Computed properties of ScBi3Se2Te4 (Imm2)

ScBi3Se2Te4 was modelled from InSb3Se2Te4 (Imm2; itself made from Sb2Te3 by substitution) by replacing Sb by Bi, then replacing In by Sc.

Method
Structure relaxed by r2SCAN in the program VASP. Relaxed separately: PBEsol (VASP) and the machine-learned potential PET-MAD-S 1.6.

Computing times, on virtual CPUs of a shared Intel Xeon server
Method | k-points | One run
r2SCAN (VASP) | 8×8×8 | 4.9 min on 8 CPUs
PBEsol (VASP) | 8×8×8 | 3.8 min on 4 CPUs
PET-MAD-S 1.6 | n/a | under 1 s on 1 CPU
One run is the wall time to compute the 10-atom cell from scratch, at fixed geometry with those k-points, plus any analysis of its bands, orbitals and charges, which differs between methods.

The cell's proportions changed by 23% as it relaxed. A machine-learned potential finds that this structure, once disturbed, distorts and gains at least 172 meV per atom. The density of states is a broadened average over interpolated bands, and can be 20% or more from the value at the Fermi level itself.

Properties
Property | Method and value
Formation energy (eV/atom) | r2SCAN gives −0.350, PBEsol gives −0.321, PET-MAD-S 1.6 gives −0.370
Volume per atom (Å³) | r2SCAN gives 31.04, PBEsol gives 29.17, PET-MAD-S 1.6 gives 31.33
Density of states at E_F (states/eV per atom) | r2SCAN gives 0.47, PBEsol gives 0.48

It has no band gap in r2SCAN, and the states at the Fermi level are mainly Bi p and Te p. The tight-binding model GFN1-xTB has no result, as it failed a test of convergence.

Stability
At 0 K, PET-MAD-S 1.6 finds it unstable, with imaginary vibration at the zone centre (down to 55i cm⁻¹).

Structure
The crystal is orthorhombic, Imm2 (No. 44), with a = 4.056 Å, b = 6.087 Å, c = 25.139 Å. Its sites are Se 2a (0, 0, 0.1257), 2a (0, 0, 0.4888); Sc 2b (1/2, 0, 0.1950); Bi 2b (0, 1/2, 0.0990), 2b (1/2, 0, 0.4065), 2b (0, 1/2, 0.3081); Te 2a (0, 0, 0.9026), 2a (0, 0, 0.2817), 2a (0, 0, 0.6935), 2b (0, 1/2, 0.4990).